Relaxed structures: La4Ag3Zn

In La4Ag3Zn, one Zn atom in 4 was replaced by In or Au. All runs used one cell of 32 atoms, in which the atoms and the lattice relaxed.

La4Ag3Zn (P4/mmm), relaxed in r2SCAN:
{"group": "P4/mmm", "cell": {"a": 3.8, "c": 15.21}, "sites": [["Ag", "1c", 0.5, 0.5, 0], ["Ag", "2h", 0.5, 0.5, 0.2521], ["La", "2g", 0, 0, 0.1269], ["La", "2g", 0, 0, 0.38], ["Zn", "1d", 0.5, 0.5, 0.5]]}

La4Ag3Zn (P4/mmm), relaxed in PBEsol:
{"group": "P4/mmm", "cell": {"a": 3.74, "c": 14.929}, "sites": [["Ag", "1c", 0.5, 0.5, 0], ["Ag", "2h", 0.5, 0.5, 0.2529], ["La", "2g", 0, 0, 0.1268], ["La", "2g", 0, 0, 0.3798], ["Zn", "1d", 0.5, 0.5, 0.5]]}

La4Ag3Zn (P4/mmm), relaxed in HSE06:
{"group": "P4/mmm", "cell": {"a": 3.827, "c": 15.3}, "sites": [["Ag", "1c", 0.5, 0.5, 0], ["Ag", "2h", 0.5, 0.5, 0.2521], ["La", "2g", 0, 0, 0.1268], ["La", "2g", 0, 0, 0.38], ["Zn", "1d", 0.5, 0.5, 0.5]]}

In substituting for Zn in La4Ag3Zn (P4/mmm), 1 in 4, relaxed in r2SCAN:
{"group": "I4/mmm", "cell": {"a": 7.634, "c": 30.41}, "sites": [["Ag", "4d", 0, 0.5, 0.25], ["Ag", "4e", 0, 0, 0.1313], ["Ag", "4e", 0, 0, 0.2442], ["Ag", "4e", 0, 0, 0.3805], ["Ag", "8g", 0, 0.5, 0.1249], ["In", "2b", 0, 0, 0.5], ["La", "16m", 0.2421, 0.2421, 0.0618], ["La", "16m", 0.2436, 0.2436, 0.3129], ["Zn", "2a", 0, 0, 0], ["Zn", "4c", 0, 0.5, 0]]}

In substituting for Zn in La4Ag3Zn (P4/mmm), 1 in 4, relaxed in PBEsol:
{"group": "I4/mmm", "cell": {"a": 7.526, "c": 29.659}, "sites": [["Ag", "4d", 0, 0.5, 0.25], ["Ag", "4e", 0, 0, 0.1345], ["Ag", "4e", 0, 0, 0.2408], ["Ag", "4e", 0, 0, 0.3835], ["Ag", "8g", 0, 0.5, 0.1248], ["In", "2b", 0, 0, 0.5], ["La", "16m", 0.239, 0.239, 0.3129], ["La", "16m", 0.2403, 0.2403, 0.062], ["Zn", "2a", 0, 0, 0], ["Zn", "4c", 0, 0.5, 0]]}

In substituting for Zn in La4Ag3Zn (P4/mmm), 1 in 4, relaxed in HSE06:
{"group": "I4/mmm", "cell": {"a": 7.681, "c": 30.661}, "sites": [["Ag", "4d", 0, 0.5, 0.25], ["Ag", "4e", 0, 0, 0.1276], ["Ag", "4e", 0, 0, 0.2476], ["Ag", "4e", 0, 0, 0.3781], ["Ag", "8g", 0, 0.5, 0.1247], ["In", "2b", 0, 0, 0.5], ["La", "16m", 0.2449, 0.2449, 0.0615], ["La", "16m", 0.2473, 0.2473, 0.313], ["Zn", "2a", 0, 0, 0], ["Zn", "4c", 0, 0.5, 0]]}

Au substituting for Zn in La4Ag3Zn (P4/mmm), 1 in 4, relaxed in r2SCAN:
{"group": "I4/mmm", "cell": {"a": 7.598, "c": 30.466}, "sites": [["Ag", "4d", 0, 0.5, 0.25], ["Ag", "4e", 0, 0, 0.1212], ["Ag", "4e", 0, 0, 0.2536], ["Ag", "4e", 0, 0, 0.3715], ["Ag", "8g", 0, 0.5, 0.1238], ["Au", "2b", 0, 0, 0.5], ["La", "16m", 0.2464, 0.2464, 0.1867], ["La", "16m", 0.248, 0.248, 0.4395], ["Zn", "2a", 0, 0, 0], ["Zn", "4c", 0, 0.5, 0]]}

Au substituting for Zn in La4Ag3Zn (P4/mmm), 1 in 4, relaxed in PBEsol:
{"group": "I4/mmm", "cell": {"a": 7.471, "c": 29.974}, "sites": [["Ag", "4d", 0, 0.5, 0.25], ["Ag", "4e", 0, 0, 0.1201], ["Ag", "4e", 0, 0, 0.2553], ["Ag", "4e", 0, 0, 0.3706], ["Ag", "8g", 0, 0.5, 0.1238], ["Au", "2b", 0, 0, 0.5], ["La", "16m", 0.2442, 0.2442, 0.1869], ["La", "16m", 0.2473, 0.2473, 0.4393], ["Zn", "2a", 0, 0, 0], ["Zn", "4c", 0, 0.5, 0]]}

Au substituting for Zn in La4Ag3Zn (P4/mmm), 1 in 4, relaxed in HSE06:
{"group": "I4/mmm", "cell": {"a": 7.651, "c": 30.651}, "sites": [["Ag", "4d", 0, 0.5, 0.25], ["Ag", "4e", 0, 0, 0.1222], ["Ag", "4e", 0, 0, 0.252], ["Ag", "4e", 0, 0, 0.3727], ["Ag", "8g", 0, 0.5, 0.1236], ["Au", "2b", 0, 0, 0.5], ["La", "16m", 0.2481, 0.2481, 0.4394], ["La", "16m", 0.2481, 0.2481, 0.1867], ["Zn", "2a", 0, 0, 0], ["Zn", "4c", 0, 0.5, 0]]}
